Orthorhombic ScNi2Al5 from first principles

ScNi2Al5 was built from LaNi2Al5 (Immm) by replacing La by Sc.

How was it computed?
PBEsol: plane-wave DFT (VASP), gave the structure
MACE-MPA-0: machine-learned potential, relaxed for itself

Computing times, on virtual CPUs of a shared AMD EPYC server
Method | k-points | One run
PBEsol (VASP) | 10×10×10 | not given
MACE-MPA-0 | n/a | under 1 s on 1 CPU
PBEsol+DMFT (w2dynamics) | 10×10×10 | 11 min on 8 CPUs
One run is the wall time to compute the 8-atom cell from scratch, at fixed geometry with those k-points, plus any analysis of its bands, orbitals and charges, which differs between methods. DMFT's k-points and times are for primitive cells, which can have fewer atoms, and one run covers its bands and all the iterations of its loop.

The properties listed below are for a state with no moment on Ni. The density of states is a broadened average over interpolated bands, and can be 20% or more from the value at the Fermi level itself.

Where are the atoms?
The crystal is orthorhombic (Immm). Its primitive cell in POSCAR format:
ScNi2Al5
1.0
-1.8918 3.5638 4.5731
1.8918 -3.5638 4.5731
1.8918 3.5638 -4.5731
Al Ni Sc
5 2 1
Direct
0.5 0 0.5
0.5336 0.3438 0.1898
0.4664 0.6562 0.8102
0.154 0.3438 0.8102
0.846 0.6562 0.1898
0.2464 0.7464 0.5
0.7536 0.2536 0.5
0 0 0

What does the calculation predict?
Formation energy (eV/atom): PBEsol gives −0.490, MACE-MPA-0 gives −0.483
Volume per atom (Å³): PBEsol gives 15.42, MACE-MPA-0 gives 15.68
Bulk modulus (GPa): MACE-MPA-0 gives 99
Density of states at E_F (states/eV per atom): PBEsol gives 0.33

It has no band gap in PBEsol, and the states at the Fermi level are mainly Ni d and Sc d. Dynamical mean-field theory (PBEsol+DMFT in w2dynamics; U = 8.5 eV and J = 0.93 eV on Ni d) describes the paramagnet at 600 K. Such results depend on U and J. The paramagnet is a Fermi liquid. It has a mass enhancement of 1.0 and no large unscreened d moment.

What is known of its stability?
At 0 K, MACE-MPA-0 finds a vibration that is very soft or unstable.